Relaxed structures: Sn2SSe

In a sheet of Sn2SSe, every Sn atom was replaced by Ge or Pb. Each began in the structure of Sn2SSe, and the atoms and the in-plane lattice relaxed within its symmetry.

A sheet of Ge2SSe, held on the lattice of Sn2SSe, relaxed in PBEsol (GPAW):
4
Lattice="4.1335 0 0 0 4.2078 0 0 0 15.9867" pbc="T T F"
Ge 0 0.474 6.812
S 2.067 3.118 6.866
Ge 2.067 2.725 9.185
Se 0 0.985 9.251
